Orthorhombic YCu2Zn from first principles

The starting structure is a calculated one from the Alexandria database (agm005626324).

How was it computed?
Structure relaxed by r2SCAN in our DFT code. Also run on that structure: the hybrid HSE06 (our DFT code) and the hybrid HSE12+SOC (our DFT code). Relaxed separately: PBEsol (our DFT code).

Computing times, on virtual CPUs of a shared AMD EPYC server
Method | k-points | One run
r2SCAN (our DFT code) | 4×7×3 | 83 s on 1 CPU
r2SCAN (VASP) | 4×7×3 | not given
PBEsol (our DFT code) | 4×7×3 | 53 s on 1 CPU
MVS (VASP) | 4×7×3 | not given
r2SCAN+SOC (our DFT code) | 4×7×3 | 2.3 min on 4 CPUs
HSE06 (our DFT code) | 4×7×3 | 58 s on 8 CPUs
HSE12+SOC (our DFT code) | 4×7×3 | 5 min on 16 CPUs
One run is the wall time to compute the 16-atom cell from scratch, at fixed geometry with those k-points, plus any analysis of its bands, orbitals and charges, which differs between methods.

HSE06 tends to make a metal's bands too wide and its moments too large, so a GGA is often nearer to measurement. HSE12+SOC tends to make a metal's bands too wide and its moments too large, so a GGA is often nearer to measurement. HSE12 is a refit of the screened hybrid HSE06, with more exact exchange. The density of states is a broadened average over interpolated bands, and can be 20% or more from the value at the Fermi level itself.

What does the calculation predict?
Property | Method and value
Formation energy (eV/atom) | r2SCAN gives −0.285, PBEsol gives −0.276
Volume per atom (Å³) | r2SCAN gives 16.57, PBEsol gives 16.18
Bulk modulus (GPa) | PBEsol gives 98
Density of states within 0.4 eV of E_F (states/eV per atom) | r2SCAN gives 0.48, HSE06 gives 0.40, PBEsol gives 0.51, HSE12+SOC gives 0.37
Shear modulus (GPa) | PBEsol gives 36
Debye temperature from elasticity (K) | PBEsol gives 294
Highest phonon at Γ (cm⁻¹) | PBEsol gives 219

It has no band gap in r2SCAN. It has none in HSE06 or HSE12+SOC either.

What is known of its stability?
At 0 K, PBEsol finds no imaginary vibration at the zone centre.

Where are the atoms?
Orthorhombic, Pnma (No. 62), with a = 6.891 Å, b = 4.111 Å, c = 9.360 Å
Cu 4c (0.073, 1/4, 0.120), 4c (0.236, 3/4, 0.030)
Zn 4c (0.448, 1/4, 0.104)
Y 4c (0.223, 1/4, 0.819)